Relaxed structures: In2Sb2S3Te3

Shear strain was applied to In2Sb2S3Te3 between [100] and [010]. The strain is the decrease of the right angle between them, in hundredths of a radian. Indices refer to the conventional cell of the ordered crystal (P2/m). Only the atoms relaxed in the strained cells.

In2Sb2S3Te3 (P2/m), +1.2% shear strain between [100] and [010], relaxed in r2SCAN+D3(BJ) (VASP):
{"group": "P-1", "cell": {"a": 4.035, "b": 6.85, "c": 10.05, "alpha": 80.71, "beta": 89.88, "gamma": 89.31}, "sites": [["In", "2i", 0.4986, 0.8892, 0.8212], ["S", "1a", 0, 0, 0], ["S", "2i", 0, 0.7528, 0.6885], ["Sb", "2i", 0.0019, 0.3923, 0.7951], ["Te", "1e", 0.5, 0.5, 0], ["Te", "2i", 0.4962, 0.7523, 0.3777]]}

In2Sb2S3Te3 (P2/m), +1.2% shear strain between [100] and [010], relaxed in rev-vdW-DF2 (VASP):
{"group": "P-1", "cell": {"a": 4.069, "b": 6.884, "c": 9.965, "alpha": 79.87, "beta": 89.88, "gamma": 89.31}, "sites": [["In", "2i", 0.4988, 0.8931, 0.8172], ["S", "1a", 0, 0, 0], ["S", "2i", 0.0001, 0.759, 0.6809], ["Sb", "2i", 0.0019, 0.3933, 0.792], ["Te", "1e", 0.5, 0.5, 0], ["Te", "2i", 0.4961, 0.7438, 0.387]]}

In2Sb2S3Te3 (P2/m), +2.4% shear strain between [100] and [010], relaxed in r2SCAN+D3(BJ) (VASP):
{"group": "P-1", "cell": {"a": 4.035, "b": 6.851, "c": 10.05, "alpha": 80.71, "beta": 89.77, "gamma": 88.62}, "sites": [["In", "2i", 0.497, 0.8891, 0.8211], ["S", "1a", 0, 0, 0], ["S", "2i", 0, 0.2473, 0.3115], ["Sb", "2i", 0.0037, 0.3922, 0.7951], ["Te", "1e", 0.5, 0.5, 0], ["Te", "2i", 0.4924, 0.7524, 0.3777]]}

In2Sb2S3Te3 (P2/m), +2.4% shear strain between [100] and [010], relaxed in rev-vdW-DF2 (VASP):
{"group": "P-1", "cell": {"a": 4.069, "b": 6.885, "c": 9.965, "alpha": 79.87, "beta": 89.76, "gamma": 88.62}, "sites": [["In", "2i", 0.4974, 0.893, 0.8172], ["S", "1a", 0, 0, 0], ["S", "2i", 0.0001, 0.7589, 0.6809], ["Sb", "2i", 0.0038, 0.3932, 0.792], ["Te", "1e", 0.5, 0.5, 0], ["Te", "2i", 0.4923, 0.7439, 0.387]]}

In2Sb2S3Te3 (P2/m), +3.6% shear strain between [100] and [010], relaxed in r2SCAN+D3(BJ) (VASP):
{"group": "P-1", "cell": {"a": 4.035, "b": 6.851, "c": 10.05, "alpha": 80.71, "beta": 89.65, "gamma": 87.94}, "sites": [["In", "2i", 0.4957, 0.889, 0.821], ["S", "1a", 0, 0, 0], ["S", "2i", 0.0001, 0.7524, 0.6884], ["Sb", "2i", 0.0056, 0.392, 0.7952], ["Te", "1e", 0.5, 0.5, 0], ["Te", "2i", 0.4886, 0.7525, 0.3777]]}

In2Sb2S3Te3 (P2/m), +3.6% shear strain between [100] and [010], relaxed in rev-vdW-DF2 (VASP):
{"group": "P-1", "cell": {"a": 4.07, "b": 6.885, "c": 9.965, "alpha": 79.87, "beta": 89.63, "gamma": 87.94}, "sites": [["In", "2i", 0.4957, 0.8929, 0.8171], ["S", "1a", 0, 0, 0], ["S", "2i", 0.0001, 0.2413, 0.3191], ["Sb", "2i", 0.0056, 0.3931, 0.792], ["Te", "1e", 0.5, 0.5, 0], ["Te", "2i", 0.4885, 0.744, 0.387]]}
